ZrVNi4 (C2/m)

The starting structure is that of VNi2 (Immm), with half of the V replaced by Zr in one ordered arrangement.

How was it computed?
Structure relaxed by PBEsol in the program VASP. Relaxed separately: the machine-learned potential PET-OMat-S.

Computing times, on virtual CPUs of a shared server
Method | k-points | One run
PBEsol (VASP) | 12×12×12 | 3.4 min on 6 CPUs
PET-OMat-S | n/a | under 1 s on 1 CPU
One run is the wall time to compute the 6-atom cell from scratch, at fixed geometry with those k-points, plus any analysis of its bands, orbitals and charges, which differs between methods.

The density of states is a broadened average over interpolated bands, and can be 20% or more from the value at the Fermi level itself. The properties listed below are for a state with no moment on Ni.

Where are the atoms?
data_ZrVNi4
_symmetry_space_group_name_H-M 'C2/m'
_symmetry_Int_Tables_number 12
_cell_length_a 8.309
_cell_length_b 3.153
_cell_length_c 6.176
_cell_angle_alpha 90
_cell_angle_beta 110.76
_cell_angle_gamma 90
loop_
_atom_site_label
_atom_site_fract_x
_atom_site_fract_y
_atom_site_fract_z
V1 0 0 0
Ni1 0.6644 0 0.2987
Ni2 0.3376 0 0.1431
Zr1 0 0 0.5

What does the calculation predict?
Property | Method and value
Formation energy (eV/atom) | PBEsol gives −0.295, PET-OMat-S gives −0.284
Volume per atom (Å³) | PBEsol gives 12.61, PET-OMat-S gives 13.05
Bulk modulus (GPa) | PET-OMat-S gives 163
Density of states at E_F (states/eV per atom) | PBEsol gives 0.61

It has no band gap in PBEsol, and the states at the Fermi level are mainly Ni d and V d.

What is known of its stability?
At 0 K, PET-OMat-S finds no imaginary vibration in a supercell of 24 atoms.